Relaxed structures: CV2

In CV2, one C atom in 9 was replaced by O, P or Ge. All runs used one cell of 27 atoms, in which the atoms and the lattice relaxed.

O substituting for C in CV2 (P-3m1), 1 in 9, relaxed in r2SCAN:
{"group": "R-3m", "cell": {"a": 8.633, "c": 13.456}, "sites": [["C", "6c", 0, 0, 0.3332], ["C", "18f", 0, 0.3329, 0], ["O", "3a", 0, 0, 0], ["V", "18h", 0.1086, 0.5543, 0.5807], ["V", "18h", 0.1109, 0.2219, 0.5821], ["V", "18h", 0.111, 0.5555, 0.9154]]}

O substituting for C in CV2 (P-3m1), 1 in 9, relaxed in PBEsol:
{"group": "R-3m", "cell": {"a": 8.582, "c": 13.381}, "sites": [["C", "6c", 0, 0, 0.333], ["C", "18f", 0, 0.3332, 0], ["O", "3a", 0, 0, 0], ["V", "18h", 0.1089, 0.5544, 0.5813], ["V", "18h", 0.1109, 0.2218, 0.5822], ["V", "18h", 0.1109, 0.5555, 0.9154]]}

O substituting for C in CV2 (P-3m1), 1 in 9, relaxed in r2SCAN+rVV10:
{"group": "R-3m", "cell": {"a": 8.615, "c": 13.428}, "sites": [["C", "6c", 0, 0, 0.3332], ["C", "18f", 0, 0.3328, 0], ["O", "3a", 0, 0, 0], ["V", "18h", 0.1088, 0.5544, 0.5805], ["V", "18h", 0.111, 0.2219, 0.5819], ["V", "18h", 0.111, 0.5555, 0.9152]]}

P substituting for C in CV2 (P-3m1), 1 in 9, relaxed in r2SCAN:
{"group": "R-3m", "cell": {"a": 8.758, "c": 13.565}, "sites": [["C", "6c", 0, 0, 0.3341], ["C", "18f", 0, 0.3359, 0], ["P", "3a", 0, 0, 0], ["V", "18h", 0.0939, 0.5469, 0.5771], ["V", "18h", 0.1108, 0.2216, 0.5821], ["V", "18h", 0.1108, 0.2216, 0.2503]]}

P substituting for C in CV2 (P-3m1), 1 in 9, relaxed in PBEsol:
{"group": "R-3m", "cell": {"a": 8.706, "c": 13.489}, "sites": [["C", "6c", 0, 0, 0.3342], ["C", "18f", 0, 0.3356, 0], ["P", "3a", 0, 0, 0], ["V", "18h", 0.093, 0.5465, 0.5772], ["V", "18h", 0.1108, 0.2217, 0.2506], ["V", "18h", 0.1108, 0.2217, 0.5823]]}

P substituting for C in CV2 (P-3m1), 1 in 9, relaxed in r2SCAN+rVV10:
{"group": "R-3m", "cell": {"a": 8.739, "c": 13.536}, "sites": [["C", "6c", 0, 0, 0.334], ["C", "18f", 0, 0.3359, 0], ["P", "3a", 0, 0, 0], ["V", "18h", 0.094, 0.547, 0.5768], ["V", "18h", 0.1108, 0.2216, 0.5819], ["V", "18h", 0.1108, 0.2217, 0.2501]]}

Ge substituting for C in CV2 (P-3m1), 1 in 9, relaxed in r2SCAN:
{"group": "R-3m", "cell": {"a": 8.789, "c": 13.601}, "sites": [["C", "6c", 0, 0, 0.3355], ["C", "18f", 0, 0.3357, 0], ["Ge", "3a", 0, 0, 0], ["V", "18h", 0.0877, 0.5438, 0.5723], ["V", "18h", 0.1098, 0.5549, 0.2491], ["V", "18h", 0.1103, 0.2205, 0.2514]]}

Ge substituting for C in CV2 (P-3m1), 1 in 9, relaxed in PBEsol:
{"group": "R-3m", "cell": {"a": 8.739, "c": 13.508}, "sites": [["C", "6c", 0, 0, 0.3355], ["C", "18f", 0, 0.3351, 0], ["Ge", "3a", 0, 0, 0], ["V", "18h", 0.0862, 0.5431, 0.5719], ["V", "18h", 0.1098, 0.5549, 0.2495], ["V", "18h", 0.1103, 0.2207, 0.2517]]}

Ge substituting for C in CV2 (P-3m1), 1 in 9, relaxed in r2SCAN+rVV10:
{"group": "R-3m", "cell": {"a": 8.77, "c": 13.571}, "sites": [["C", "6c", 0, 0, 0.3355], ["C", "18f", 0, 0.3356, 0], ["Ge", "3a", 0, 0, 0], ["V", "18h", 0.0879, 0.5439, 0.5721], ["V", "18h", 0.1098, 0.5549, 0.2488], ["V", "18h", 0.1103, 0.2206, 0.2512]]}
